Relaxed structures: PbFe2ZrO6

One point defect at a time was put into PbFe2ZrO6: Fe vacancy (site 2 of 2); Pb-on-Fe antisite (site 2 of 2). The perfect cell has 30 atoms. Its lattice was held, and the atoms relaxed.

PbFe2ZrO6 (R3), spin-polarized, not the ground state, relaxed in PBE (Quantum ESPRESSO):
{"group": "R3", "cell": {"a": 5.509, "c": 14.574}, "sites": [["Fe", "3a", 0, 0, 0.2233], ["Fe", "3a", 0, 0, 0.7282], ["O", "9b", 0.0071, 0.6517, 0.4542], ["O", "9b", 0.108, 0.3539, 0.2798], ["Pb", "3a", 0, 0, 0.9907], ["Zr", "3a", 0, 0, 0.5098]]}

A neutral Fe vacancy (site 2 of 2) in PbFe2ZrO6 (R3), 30-atom cell, spin-polarized, not the ground state, relaxed in PBE (Quantum ESPRESSO):
29
Lattice="-2.7546 4.7711 0 2.7546 4.7711 0 0 0 -14.5741" pbc="T T T"
Fe 0 6.361 -13.672
O 0.962 4.91 -12.749
O -1.738 6.254 -12.749
O 0.776 7.921 -12.749
Zr 0 3.181 -12.027
Fe 0 0 -11.342
O -0.339 1.695 -10.488
O 1.456 3.63 -10.488
O -1.117 4.217 -10.488
Pb 0 6.361 -10.041
Fe 0 3.181 -8.884
O 0.735 4.829 -8.033
O -1.694 6.491 -8.033
O 0.959 7.764 -8.033
Zr 0 0 -7.093
Fe 0 6.361 -6.876
O -1.076 5.21 -5.944
O 1.535 6.005 -5.944
O -0.459 7.869 -5.944
Pb 0 3.181 -4.817
O 0.828 1.904 -2.81
O -1.519 3.102 -2.81
O 0.692 4.536 -2.81
Zr 0 6.361 -2.138
Fe 0 3.181 -1.698
O -0.359 4.813 -0.611
O 1.52 6.825 -0.611
O -1.161 7.446 -0.611
Pb 0 0 -0.151

A neutral Pb-on-Fe antisite (site 2 of 2) in PbFe2ZrO6 (R3), 30-atom cell, spin-polarized, not the ground state, relaxed in PBE (Quantum ESPRESSO):
30
Lattice="-2.7546 4.7711 0 2.7546 4.7711 0 0 0 -14.5741" pbc="T T T"
Fe 0 6.361 -13.644
O 1.006 4.941 -12.701
O -1.733 6.201 -12.701
O 0.727 7.943 -12.701
Zr 0 3.181 -12.061
Fe 0 0 -11.372
O -0.37 1.701 -10.546
O 1.467 3.601 -10.546
O -1.097 4.241 -10.546
Pb 0 6.361 -10.031
Fe 0 3.181 -8.965
O 0.963 1.699 -8.135
O -1.765 3.087 -8.135
O 0.801 4.756 -8.135
Zr 0 0 -7.35
Fe 0 6.361 -6.76
O -1.181 5.115 -5.929
O 1.67 5.962 -5.929
O -0.489 8.007 -5.929
Pb 0 3.181 -5.125
Pb 0 0 -3.932
O 0.939 1.901 -2.827
O -1.578 3.008 -2.827
O 0.639 4.634 -2.827
Zr 0 6.361 -1.978
Fe 0 3.181 -1.582
O -0.339 4.832 -0.459
O 1.494 6.832 -0.459
O -1.155 7.42 -0.459
Pb 0 0 -0.007
